Monoclinic Co3Fe from first principles

This crystal was modelled from Ni3Fe (C2/m; itself made from Ni by substitution) by replacing Ni by Co.

How was it computed?
PBE: plane-wave DFT (VASP), gave the structure
MACE-MPA-0: machine-learned potential, relaxed for itself

Computing times, on virtual CPUs of a shared server
Method | k-points | One run
PBE (VASP) | 15×15×8 | 2.8 min on 8 CPUs
MACE-MPA-0 | n/a | under 1 s on 1 CPU
One run is the wall time to compute the 4-atom cell from scratch, at fixed geometry with those k-points, plus any analysis of its bands, orbitals and charges, which differs between methods.

The density of states is a broadened average over interpolated bands, and can be 20% or more from the value at the Fermi level itself. The Fermi velocity is from interpolated bands, which at times puts it 10 to 20% too low. The spins were started parallel, and another order may lie lower.

Where are the atoms?
The crystal is monoclinic (C2/m). Its primitive cell in JSON:
{"lattice_angstrom": [[4.3372, -0.0058, -0.0013], [3.6136, 2.3985, -0.0013], [-0.7223, -0.2174, 4.2619]], "species": ["Fe", "Co", "Co", "Co"], "fractional": [[0.0, 0.0, 0.0], [0.5, 0.5, 0.5], [0.2466, 0.2466, 0.7448], [0.7534, 0.7534, 0.2552]]}

What does the calculation predict?
Property | PBE | MACE-MPA-0
Formation energy (eV/atom) | 0.019 | 0.025
Spin moment per atom (μB) | 1.86 | n/a
Volume per atom (Å³) | 11.11 | 11.21
Bulk modulus (GPa) | n/a | 159
Density of states at E_F (states/eV per atom) | 0.92 | n/a
Mean Fermi velocity (10⁵ m/s) | 3.1 | n/a

It has no band gap in PBE, and the states at the Fermi level are mainly Co d.

What has been measured?
A sample of this composition has been made, with a cell that fits Im-3m (Buschow et al., 1983).

What is known of its stability?
At 0 K, MACE-MPA-0 finds no imaginary vibration in a supercell of 32 atoms.